Relaxed structures: ZnIn2Te4

In ZnIn2Te4, a fraction x of the In atoms was replaced by Ga. Every composition used one cell of 7 atoms with 2 of these sites, and the atoms and the lattice relaxed.

ZnIn2Te4 (I-4), relaxed in rev-vdW-DF2 (CP2K):
{"group": "I-4", "cell": {"a": 6.218, "c": 12.534}, "sites": [["In", "2b", 0, 0, 0.5], ["In", "2d", 0, 0.5, 0.75], ["Te", "8g", 0.2102, 0.7317, 0.1335], ["Zn", "2a", 0, 0, 0]]}

ZnInGaTe4 (I-4), relaxed in PBEsol (VASP):
{"group": "I-4", "cell": {"a": 5.98, "c": 12.157}, "sites": [["Ga", "2b", 0, 0, 0.5], ["In", "2d", 0, 0.5, 0.75], ["Te", "8g", 0.2162, 0.2815, 0.3707], ["Zn", "2a", 0, 0, 0]]}

ZnInGaTe4 (I-4), relaxed in LDA (ABINIT):
{"group": "I-4", "cell": {"a": 5.914, "c": 12.012}, "sites": [["Ga", "2b", 0, 0, 0.5], ["In", "2d", 0, 0.5, 0.75], ["Te", "8g", 0.2159, 0.2829, 0.3705], ["Zn", "2a", 0, 0, 0]]}

ZnInGaTe4 (I-4), relaxed in rev-vdW-DF2 (CP2K):
{"group": "I-4", "cell": {"a": 6.09, "c": 12.39}, "sites": [["Ga", "2b", 0, 0, 0.5], ["In", "2d", 0, 0.5, 0.75], ["Te", "8g", 0.2172, 0.2797, 0.371], ["Zn", "2a", 0, 0, 0]]}
